Relaxed structures: PtGe

The outermost plane of Pt on both faces of a (010) film of PtGe was replaced by Co, Zr or Pd. The film has 16 atoms in its cell. They relaxed, at the in-plane lattice that an earlier step gave it.

A (010) film of PtGe, about 7 Å thick, relaxed in PBEsol:
16
Lattice="6.0912 0 0 0 5.7402 0 0 0 18.5439" pbc="T T F"
Ge 5.668 1.845 6.407
Ge 3.469 4.715 6.407
Pt 1.82 2.83 6.74
Pt 1.225 5.7 6.74
Pt 4.867 0.053 8.251
Pt 4.27 2.923 8.251
Ge 2.539 1.121 8.424
Ge 0.506 3.991 8.424
Ge 5.585 1.749 10.12
Ge 3.552 4.619 10.12
Pt 1.822 2.817 10.293
Pt 1.224 5.688 10.293
Pt 4.866 0.04 11.804
Pt 4.271 2.91 11.804
Ge 2.622 1.025 12.137
Ge 0.424 3.896 12.137

A (010) film of PtGe, about 7 Å thick, with Co for the outermost Pt, spin-polarized, relaxed in PBEsol:
16
Lattice="6.0912 0 0 0 5.7402 0 0 0 18.7284" pbc="T T F"
Ge 5.923 1.745 6.834
Ge 3.214 4.615 6.834
Co 1.846 2.781 7.072
Co 1.2 5.651 7.072
Pt 4.235 2.862 8.377
Pt 4.902 5.732 8.377
Ge 2.528 1.066 8.463
Ge 0.518 3.937 8.463
Ge 5.574 1.804 10.265
Ge 3.563 4.674 10.265
Pt 1.19 0.008 10.352
Pt 1.856 2.878 10.352
Co 4.891 0.089 11.657
Co 4.246 2.959 11.657
Ge 2.877 1.125 11.894
Ge 0.169 3.995 11.894

A (010) film of PtGe, about 7 Å thick, with Zr for the outermost Pt, relaxed in PBEsol:
16
Lattice="6.0912 0 0 0 5.7402 0 0 0 18.7284" pbc="T T F"
Ge 3.093 0.685 6.073
Ge 6.044 3.555 6.073
Zr 0.085 0.745 6.574
Zr 2.96 3.615 6.574
Pt 4.967 2.742 8.331
Pt 4.17 5.612 8.331
Ge 2.429 1.733 8.495
Ge 0.616 4.603 8.495
Ge 5.475 1.137 10.233
Ge 3.662 4.007 10.233
Pt 1.922 0.128 10.397
Pt 1.124 2.999 10.397
Zr 3.131 2.126 12.155
Zr 6.006 4.996 12.155
Ge 0.047 2.185 12.656
Ge 2.999 5.056 12.656

A (010) film of PtGe, about 7 Å thick, with Pd for the outermost Pt, relaxed in PBEsol:
16
Lattice="6.0912 0 0 0 5.7402 0 0 0 18.7284" pbc="T T F"
Ge 5.664 1.872 6.627
Ge 3.473 4.742 6.627
Pd 1.868 2.832 6.781
Pd 1.178 5.702 6.781
Pt 4.911 0.047 8.403
Pt 4.226 2.917 8.403
Ge 2.525 1.104 8.462
Ge 0.52 3.974 8.462
Ge 5.571 1.766 10.266
Pt 1.865 2.823 10.325
Ge 3.566 4.636 10.266
Pt 1.18 5.693 10.325
Pd 4.913 0.038 11.948
Pd 4.223 2.908 11.948
Ge 2.618 0.998 12.101
Ge 0.427 3.869 12.101
